Relaxed structures: TiAgCu4

In TiAgCu4, every Ag atom was replaced by Ru, Ir or Pt. Each began in the structure of TiAgCu4, and the atoms and the lattice relaxed within its symmetry.

TiAgCu4 (F-43m), relaxed in WC (GPAW):
{"group": "F-43m", "cell": {"a": 6.801}, "sites": [["Ag", "4c", 0.25, 0.25, 0.25], ["Cu", "16e", 0.125, 0.125, 0.625], ["Ti", "4a", 0, 0, 0]]}

TiAgCu4 (F-43m), relaxed in r2SCAN+rVV10 (VASP):
{"group": "F-43m", "cell": {"a": 6.793}, "sites": [["Ag", "4c", 0.25, 0.25, 0.25], ["Cu", "16e", 0.125, 0.125, 0.625], ["Ti", "4a", 0, 0, 0]]}

TiAgCu4 (F-43m), relaxed in r2SCAN-L (VASP):
{"group": "F-43m", "cell": {"a": 6.858}, "sites": [["Ag", "4c", 0.25, 0.25, 0.25], ["Cu", "16e", 0.125, 0.125, 0.625], ["Ti", "4a", 0, 0, 0]]}

TiAgCu4 (F-43m), relaxed in HSE12 (our DFT code):
{"group": "F-43m", "cell": {"a": 6.862}, "sites": [["Ag", "4c", 0.25, 0.25, 0.25], ["Cu", "16e", 0.125, 0.125, 0.625], ["Ti", "4a", 0, 0, 0]]}

TiRuCu4 (F-43m), relaxed in PBEsol (our DFT code):
{"group": "F-43m", "cell": {"a": 6.659}, "sites": [["Cu", "16e", 0.1248, 0.1248, 0.6248], ["Ru", "4c", 0.25, 0.25, 0.25], ["Ti", "4a", 0, 0, 0]]}

TiRuCu4 (F-43m), relaxed in WC (GPAW):
{"group": "F-43m", "cell": {"a": 6.688}, "sites": [["Cu", "16e", 0.1248, 0.1248, 0.6248], ["Ru", "4c", 0.25, 0.25, 0.25], ["Ti", "4a", 0, 0, 0]]}

TiRuCu4 (F-43m), relaxed in r2SCAN+rVV10 (VASP):
{"group": "F-43m", "cell": {"a": 6.676}, "sites": [["Cu", "16e", 0.1249, 0.1249, 0.6249], ["Ru", "4c", 0.25, 0.25, 0.25], ["Ti", "4a", 0, 0, 0]]}

TiRuCu4 (F-43m), relaxed in r2SCAN-L (VASP):
{"group": "F-43m", "cell": {"a": 6.731}, "sites": [["Cu", "16e", 0.1249, 0.1249, 0.6249], ["Ru", "4c", 0.25, 0.25, 0.25], ["Ti", "4a", 0, 0, 0]]}

TiRuCu4 (F-43m), relaxed in HSE06 (our DFT code):
{"group": "F-43m", "cell": {"a": 6.722}, "sites": [["Cu", "16e", 0.125, 0.125, 0.625], ["Ru", "4c", 0.25, 0.25, 0.25], ["Ti", "4a", 0, 0, 0]]}

TiRuCu4 (F-43m), relaxed in HSE12 (our DFT code):
{"group": "F-43m", "cell": {"a": 6.717}, "sites": [["Cu", "16e", 0.125, 0.125, 0.625], ["Ru", "4c", 0.25, 0.25, 0.25], ["Ti", "4a", 0, 0, 0]]}

TiRuCu4 (F-43m), relaxed in LDA (SIESTA):
{"group": "F-43m", "cell": {"a": 6.596}, "sites": [["Cu", "16e", 0.1249, 0.1249, 0.6249], ["Ru", "4c", 0.25, 0.25, 0.25], ["Ti", "4a", 0, 0, 0]]}

TiIrCu4 (F-43m), relaxed in WC (GPAW):
{"group": "F-43m", "cell": {"a": 6.685}, "sites": [["Cu", "16e", 0.1248, 0.1248, 0.6248], ["Ir", "4c", 0.25, 0.25, 0.25], ["Ti", "4a", 0, 0, 0]]}

TiIrCu4 (F-43m), relaxed in r2SCAN+rVV10 (VASP):
{"group": "F-43m", "cell": {"a": 6.673}, "sites": [["Cu", "16e", 0.1249, 0.1249, 0.6249], ["Ir", "4c", 0.25, 0.25, 0.25], ["Ti", "4a", 0, 0, 0]]}

TiIrCu4 (F-43m), relaxed in r2SCAN-L (VASP):
{"group": "F-43m", "cell": {"a": 6.727}, "sites": [["Cu", "16e", 0.1249, 0.1249, 0.6249], ["Ir", "4c", 0.25, 0.25, 0.25], ["Ti", "4a", 0, 0, 0]]}

TiIrCu4 (F-43m), relaxed in HSE12 (our DFT code):
{"group": "F-43m", "cell": {"a": 6.706}, "sites": [["Cu", "16e", 0.1248, 0.1248, 0.6248], ["Ir", "4c", 0.25, 0.25, 0.25], ["Ti", "4a", 0, 0, 0]]}

TiPtCu4 (F-43m), relaxed in WC (GPAW):
{"group": "F-43m", "cell": {"a": 6.722}, "sites": [["Cu", "16e", 0.1249, 0.1249, 0.6249], ["Pt", "4c", 0.25, 0.25, 0.25], ["Ti", "4a", 0, 0, 0]]}

TiPtCu4 (F-43m), relaxed in r2SCAN+rVV10 (VASP):
{"group": "F-43m", "cell": {"a": 6.708}, "sites": [["Cu", "16e", 0.1248, 0.1248, 0.6248], ["Pt", "4c", 0.25, 0.25, 0.25], ["Ti", "4a", 0, 0, 0]]}

TiPtCu4 (F-43m), relaxed in r2SCAN-L (VASP):
{"group": "F-43m", "cell": {"a": 6.766}, "sites": [["Cu", "16e", 0.1249, 0.1249, 0.6249], ["Pt", "4c", 0.25, 0.25, 0.25], ["Ti", "4a", 0, 0, 0]]}

TiPtCu4 (F-43m), relaxed in HSE12 (our DFT code):
{"group": "F-43m", "cell": {"a": 6.745}, "sites": [["Cu", "16e", 0.1246, 0.1246, 0.6246], ["Pt", "4c", 0.25, 0.25, 0.25], ["Ti", "4a", 0, 0, 0]]}

TiRuCu4 (F-43m), held on the lattice of TiAgCu4, relaxed in r2SCAN (our DFT code):
{"group": "F-43m", "cell": {"a": 6.81}, "sites": [["Cu", "16e", 0.1249, 0.1249, 0.6249], ["Ru", "4c", 0.25, 0.25, 0.25], ["Ti", "4a", 0, 0, 0]]}

TiRuCu4 (F-43m), held on the lattice of TiAgCu4, relaxed in PBEsol (our DFT code):
{"group": "F-43m", "cell": {"a": 6.773}, "sites": [["Cu", "16e", 0.1248, 0.1248, 0.6248], ["Ru", "4c", 0.25, 0.25, 0.25], ["Ti", "4a", 0, 0, 0]]}

TiRuCu4 (F-43m), held on the lattice of TiAgCu4, relaxed in WC (GPAW):
{"group": "F-43m", "cell": {"a": 6.801}, "sites": [["Cu", "16e", 0.1248, 0.1248, 0.6248], ["Ru", "4c", 0.25, 0.25, 0.25], ["Ti", "4a", 0, 0, 0]]}

TiRuCu4 (F-43m), held on the lattice of TiAgCu4, relaxed in r2SCAN+rVV10 (VASP):
{"group": "F-43m", "cell": {"a": 6.793}, "sites": [["Cu", "16e", 0.1249, 0.1249, 0.6249], ["Ru", "4c", 0.25, 0.25, 0.25], ["Ti", "4a", 0, 0, 0]]}

TiRuCu4 (F-43m), held on the lattice of TiAgCu4, relaxed in r2SCAN-L (VASP):
{"group": "F-43m", "cell": {"a": 6.858}, "sites": [["Cu", "16e", 0.1249, 0.1249, 0.6249], ["Ru", "4c", 0.25, 0.25, 0.25], ["Ti", "4a", 0, 0, 0]]}

TiRuCu4 (F-43m), held on the lattice of TiAgCu4, relaxed in HSE06 (our DFT code):
{"group": "F-43m", "cell": {"a": 6.866}, "sites": [["Cu", "16e", 0.125, 0.125, 0.625], ["Ru", "4c", 0.25, 0.25, 0.25], ["Ti", "4a", 0, 0, 0]]}

TiRuCu4 (F-43m), held on the lattice of TiAgCu4, relaxed in HSE12 (our DFT code):
{"group": "F-43m", "cell": {"a": 6.861}, "sites": [["Cu", "16e", 0.1251, 0.1251, 0.6251], ["Ru", "4c", 0.25, 0.25, 0.25], ["Ti", "4a", 0, 0, 0]]}

TiRuCu4 (F-43m), held on the lattice of TiAgCu4, relaxed in LDA (SIESTA):
{"group": "F-43m", "cell": {"a": 6.697}, "sites": [["Cu", "16e", 0.1248, 0.1248, 0.6248], ["Ru", "4c", 0.25, 0.25, 0.25], ["Ti", "4a", 0, 0, 0]]}
